Crystal record: V2Rh3Pt (Cmmm)

The starting structure is a calculated one from the Alexandria database (agm005604376).

Structure relaxed by r2SCAN in the program VASP. Relaxed separately: the machine-learned potential MACE-MPA-0.

Computing times, on virtual CPUs of a shared Intel Xeon server
Method | k-points | One run
r2SCAN (VASP) | 11×11×10 | not given
r2SCAN (GPAW) | 11×11×10 | 4.6 min on 8 CPUs
MS-B86bl (VASP) | 11×11×10 | not given
MACE-MPA-0 | n/a | under 1 s on 1 CPU
One run is the wall time to compute the 6-atom cell from scratch, at fixed geometry with those k-points, plus any analysis of its bands, orbitals and charges, which differs between methods.

The density of states is a broadened average over interpolated bands, and can be 20% or more from the value at the Fermi level itself. The k-mesh alone can make changes of about 3% in the density of states, so its trend here is hardly resolved.

data_V2Rh3Pt
_symmetry_space_group_name_H-M 'Cmmm'
_symmetry_Int_Tables_number 65
_cell_length_a 3.826
_cell_length_b 11.529
_cell_length_c 3.736
_cell_angle_alpha 90
_cell_angle_beta 90
_cell_angle_gamma 90
loop_
_atom_site_label
_atom_site_fract_x
_atom_site_fract_y
_atom_site_fract_z
V1 0 0.3355 0
Rh1 0 0.5 0.5
Rh2 0 0.1692 0.5
Pt1 0 0 0

Property | r2SCAN | MACE-MPA-0
Formation energy (eV/atom) | −0.454 | −0.414
Volume per atom (Å³) | 13.73 | 14.15
Bulk modulus (GPa) | n/a | 237
Density of states at E_F (states/eV per atom) | 0.92 | n/a

It has no band gap in r2SCAN, and the states at the Fermi level are mainly V d and Rh d.

At 0 K, MACE-MPA-0 finds no imaginary vibration in a supercell of 48 atoms.